Relaxed structures: Bi2CuO4

In Bi2CuO4, one Bi atom in 8 was replaced by Zn or Mo. All runs used one cell of 28 atoms, in which the atoms and the lattice relaxed.

Zn substituting for Bi in Bi2CuO4 (P4/ncc), 1 in 8, spin-polarized, not the ground state, relaxed in r2SCAN:
28
Lattice="-0.0699 -0.0699 5.8238 8.3863 0.02 -0.0967 0.02 8.3863 -0.0967" pbc="T T T"
Cu 4.216 0.007 0.409
O 5.892 0.871 0.416
O 5.064 6.695 0.365
O 2.545 7.649 0.37
O 3.378 1.698 0.503
Bi 7.022 6.952 1.334
Bi 1.419 1.349 1.385
Bi 5.558 2.814 1.359
Zn 2.428 5.943 1.359
O 6.673 4.994 2.216
O 7.501 2.479 2.303
Cu 8.364 4.155 2.309
O 0.723 5.827 2.349
O 1.676 3.308 2.353
O 3.28 6.527 3.157
Cu 4.158 8.297 3.152
O 5.05 1.64 3.31
O 5.862 7.438 3.31
O 2.458 0.829 3.364
Bi 6.951 1.351 4.271
Bi 2.751 2.791 4.29
Bi 5.511 5.55 4.252
Bi 1.453 6.849 4.271
O 0.864 2.439 5.233
O 6.662 3.252 5.233
O 7.473 5.843 5.178
Cu 0.005 4.144 5.391
O 1.774 5.022 5.385

Zn substituting for Bi in Bi2CuO4 (P4/ncc), 1 in 8, spin-polarized, not the ground state, relaxed in PBEsol (doubtful):
28
Lattice="-0.0608 -0.0608 5.8435 8.2883 0.0053 -0.0853 0.0053 8.2883 -0.0853" pbc="T T T"
Cu 4.167 8.279 0.332
O 5.853 0.816 0.441
O 4.955 6.567 0.391
O 2.462 7.571 0.404
O 3.36 1.697 0.51
Bi 6.934 6.884 1.345
Bi 1.38 1.329 1.406
Bi 5.478 2.785 1.376
Zn 2.417 5.846 1.376
O 6.567 4.903 2.241
O 7.447 2.411 2.31
O 0.692 5.801 2.348
O 1.696 3.308 2.36
Cu -0.016 4.096 2.419
O 3.272 6.414 3.181
Cu 4.097 8.197 3.182
O 4.95 1.65 3.35
O 5.816 7.389 3.344
O 2.395 0.777 3.401
Bi 6.884 1.318 4.297
Bi 2.735 2.771 4.32
Bi 5.432 5.467 4.274
Bi 1.419 6.784 4.297
O 6.553 3.253 5.245
O 7.426 5.807 5.194
O 0.814 2.387 5.251
Cu 0.005 4.106 5.413
O 1.788 4.93 5.414

Zn substituting for Bi in Bi2CuO4 (P4/ncc), 1 in 8, spin-polarized, not the ground state, relaxed in r2SCAN+rVV10:
28
Lattice="-0.06 -0.06 5.7677 8.3232 0.0162 -0.0824 0.0162 8.3232 -0.0824" pbc="T T T"
Cu 4.196 8.325 0.335
O 5.855 0.856 0.435
O 5.003 6.619 0.413
O 2.504 7.594 0.394
O 3.354 1.694 0.51
Bi 6.979 6.92 1.343
Bi 1.389 1.33 1.377
Bi 5.498 2.811 1.36
Zn 2.446 5.863 1.36
O 6.615 4.955 2.209
O 7.453 2.455 2.284
O 1.69 3.307 2.307
O 0.715 5.805 2.325
Cu -0.015 4.113 2.384
Cu 4.128 8.237 3.145
O 3.267 6.467 3.152
O 2.433 0.82 3.347
O 5.011 1.638 3.303
O 5.83 7.392 3.321
Bi 6.923 1.326 4.243
Bi 5.454 5.493 4.235
Bi 1.426 6.823 4.243
Bi 2.756 2.796 4.252
O 7.43 5.816 5.14
O 0.858 2.42 5.166
O 6.611 3.238 5.184
Cu 0.012 4.121 5.341
O 1.782 4.982 5.335

Mo substituting for Bi in Bi2CuO4 (P4/ncc), 1 in 8, spin-polarized, not the ground state, relaxed in r2SCAN:
28
Lattice="0.0701 0.0701 5.8302 8.4139 -0.113 0.0924 -0.113 8.4139 0.0924" pbc="T T T"
O 3.334 1.868 0.537
O 2.278 7.72 0.649
Cu 4.166 8.3 0.622
O 5.966 0.698 0.654
O 4.245 5.845 0.937
Bi 1.471 1.268 1.351
Bi 5.654 2.682 1.55
Mo 2.593 5.742 1.55
Bi 7.068 6.865 1.749
O 2.491 4.091 2.163
O 7.638 2.37 2.446
Cu 0.036 4.17 2.478
O 0.616 6.058 2.451
O 6.468 5.002 2.563
O 3.068 6.647 3.255
O 2.521 0.939 3.391
Cu 4.138 8.34 3.415
O 5.114 1.675 3.604
O 5.866 7.448 3.66
Bi 2.953 2.775 4.435
Bi 7.064 1.342 4.465
Bi 5.631 5.453 4.495
Bi 1.304 7.102 4.465
O 0.958 2.54 5.27
O 6.731 3.292 5.326
Cu 0.066 4.268 5.515
O 7.467 5.885 5.539
O 1.759 5.338 5.675

Mo substituting for Bi in Bi2CuO4 (P4/ncc), 1 in 8, spin-polarized, not the ground state, relaxed in PBEsol:
28
Lattice="0.0779 0.0779 5.9137 8.2524 -0.0989 0.1067 -0.0989 8.2524 0.1067" pbc="T T T"
O 3.295 1.842 0.543
O 5.882 0.666 0.684
O 2.245 7.536 0.687
Cu 4.092 8.147 0.674
O 4.24 5.693 0.943
Bi 1.391 1.268 1.401
Bi 5.502 2.691 1.585
Mo 2.584 5.608 1.585
Bi 6.924 6.801 1.77
O 2.5 3.952 2.228
O 7.526 2.311 2.486
Cu 0.046 4.1 2.496
O 0.657 5.948 2.483
O 6.35 4.897 2.627
O 3.11 6.473 3.295
O 2.412 0.882 3.479
Cu 4.066 8.209 3.45
O 4.946 1.731 3.67
O 5.832 7.418 3.698
Bi 6.929 1.341 4.542
Bi 2.876 2.747 4.51
Bi 1.321 6.949 4.542
Bi 5.523 5.394 4.574
O 0.852 2.438 5.386
O 6.539 3.325 5.414
Cu 0.062 4.205 5.634
O 7.388 5.858 5.605
O 1.797 5.16 5.789

Mo substituting for Bi in Bi2CuO4 (P4/ncc), 1 in 8, spin-polarized, not the ground state, relaxed in r2SCAN+rVV10:
28
Lattice="0.0715 0.0715 5.7944 8.3367 -0.0965 0.0946 -0.0965 8.3367 0.0946" pbc="T T T"
O 3.308 1.846 0.555
Cu 4.146 8.22 0.621
O 5.919 0.703 0.661
O 2.272 7.632 0.654
O 4.255 5.777 0.93
Bi 1.428 1.263 1.363
Bi 5.575 2.701 1.543
Mo 2.596 5.68 1.543
Bi 7.013 6.848 1.723
O 2.499 4.021 2.157
O 7.573 2.357 2.425
O 0.644 6.004 2.433
Cu 0.056 4.13 2.465
O 6.43 4.968 2.532
O 3.081 6.577 3.251
O 2.484 0.936 3.391
Cu 4.11 8.282 3.401
O 5.054 1.693 3.596
O 5.839 7.417 3.639
Bi 7.014 1.333 4.44
Bi 2.938 2.78 4.423
Bi 1.298 7.049 4.44
Bi 5.567 5.41 4.458
O 0.93 2.508 5.242
O 6.655 3.294 5.285
Cu 0.066 4.238 5.48
O 7.412 5.864 5.49
O 1.771 5.267 5.63
